Relaxed structures: InGaSb2

Superlattices of InGaSb2 and AlGaSb2 were built with (010) interfaces. Each has n planes of In and then n of Al, and n was varied. Indices refer to the conventional cell of the ordered crystal (C222). On the tetragonal axes of the simpler crystal in which Ga and In aren't told apart, (010) is of the type {110}. Each stands free: its atoms and lattice relaxed, so the two kinds of layer share one in-plane lattice. The two pure crystals are given unstrained, in the same structure.

InGaSb2 (C222), relaxed in PBEsol (GPAW):
{"group": "C222", "cell": {"a": 3.108, "b": 7.948, "c": 7.986}, "sites": [["Ga", "2b", 0, 0.5, 0], ["In", "2d", 0, 0, 0.5], ["Sb", "4k", 0.25, 0.25, 0.7675]]}

AlInGa2Sb4 (P222), 1 + 1 superlattice, relaxed in PBEsol (GPAW):
{"group": "P222", "cell": {"a": 3.098, "b": 7.816, "c": 7.858}, "sites": [["Al", "1c", 0, 0.5, 0], ["Ga", "1b", 0.5, 0, 0], ["Ga", "1d", 0, 0, 0.5], ["In", "1h", 0.5, 0.5, 0.5], ["Sb", "4u", 0.2365, 0.2448, 0.2382]]}

AlInGa2Sb4 (P2221), 2 + 2 superlattice, relaxed in PBEsol (GPAW):
{"group": "P222_1", "cell": {"a": 7.777, "b": 15.582, "c": 3.126}, "sites": [["Al", "2d", 0.5, 0.3764, 0.25], ["Ga", "2c", 0, 0.1321, 0.25], ["Ga", "2c", 0, 0.3803, 0.75], ["In", "2d", 0.5, 0.1245, 0.75], ["Sb", "2a", 0.2262, 0, 0.5], ["Sb", "2b", 0.2567, 0.5, 0.5], ["Sb", "4e", 0.2448, 0.2593, 0.0069]]}

AlGaSb2 (C222), relaxed in r2SCAN (VASP):
{"group": "C222", "cell": {"a": 3.187, "b": 7.671, "c": 7.687}, "sites": [["Al", "2d", 0, 0, 0.5], ["Ga", "2b", 0, 0.5, 0], ["Sb", "4k", 0.25, 0.25, 0.7436]]}

AlGaSb2 (C222), relaxed in PBEsol (GPAW):
{"group": "C222", "cell": {"a": 3.105, "b": 7.656, "c": 7.67}, "sites": [["Al", "2d", 0, 0, 0.5], ["Ga", "2b", 0, 0.5, 0], ["Sb", "4k", 0.25, 0.25, 0.7449]]}
